Ta2MoSi2 (P4/mbm)

This crystal was derived from Ta2WSi2 (P4/mbm) by replacing W by Mo.

Method
r2SCAN: meta-GGA DFT (our DFT code), gave the structure
HSE06: hybrid DFT (our DFT code), relaxed for itself
PBEsol: plane-wave DFT (our DFT code), relaxed for itself

Computing times, on virtual CPUs of a shared AMD EPYC server
Method | k-points | One run
r2SCAN (our DFT code) | 5×5×10 | 50 s on 1 CPU
PBEsol (our DFT code) | 5×5×10 | 21 s on 1 CPU
mBEEF (VASP) | 5×5×10 | not given
r2SCAN+SOC (our DFT code) | 5×5×10 | 93 s on 1 CPU
HSE06 (our DFT code) | 5×5×10 | 50 s on 6 CPUs
PBEsol+DMFT (w2dynamics) | 10×6×6 | not given
One run is the wall time to compute the 10-atom cell from scratch, at fixed geometry with those k-points, plus any analysis of its bands, orbitals and charges, which differs between methods. DMFT's k-points and times are for primitive cells, which can have fewer atoms, and one run covers its bands and all the iterations of its loop.

The resistivity is only the part that phonons cause in a perfect, ordered crystal, by the Boltzmann equation with harmonic phonons and no thermal expansion. In tests, half of 74 compounds measured 1.1 to 2 times r2SCAN's value, or 1.2 to 2.1 times PBEsol's, in part from their defects. A quarter measured more, carbides often several times as much, and a few about a third less than was computed. Spin-orbit coupling is left out, and can matter with Ta: in tests with Ta, W, Re, Ir and Pt, leaving it out put the resistivity 4 to 36% low. The mean over directions is the inverse of the mean conductivity, and is near a polycrystal's value. HSE06 tends to make a metal's bands too wide and its moments too large, so a GGA is often nearer to measurement.

Structure
The crystal is tetragonal (P4/mbm). Its primitive cell in extended XYZ format, in Å:
10
Lattice="6.5518 0 0 0 6.5518 0 0 0 3.5362" pbc="T T T"
Si 2.423 5.699 1.768
Si 4.129 0.853 1.768
Si 0.853 2.423 1.768
Si 5.699 4.129 1.768
Ta 1.106 4.382 0
Ta 5.446 2.17 0
Ta 2.17 1.106 0
Ta 4.382 5.446 0
Mo 0 0 1.768
Mo 3.276 3.276 1.768

Properties
Formation energy (eV/atom): r2SCAN gives −0.518, HSE06 gives −0.566, PBEsol gives −0.540
Volume per atom (Å³): r2SCAN gives 15.18, HSE06 gives 15.11, PBEsol gives 15.01
Resistivity from phonons at 300 K (mean over directions), in μΩ cm: r2SCAN gives 42.8, PBEsol gives 44.8
Bulk modulus (GPa): PBEsol gives 230

It has no band gap in r2SCAN, and the states at the Fermi level are mainly Ta d and Mo d. It has none in HSE06 either. Dynamical mean-field theory (PBEsol+DMFT in w2dynamics; U = 3.2 eV and J = 0.53 eV on Mo d) describes the paramagnet at 600 K. Such results depend on U and J. The paramagnet is a Fermi liquid. It has a mass enhancement of 1.1 and no large unscreened d moment.

Stability
At 0 K, r2SCAN finds no imaginary vibration in a supercell of 160 atoms.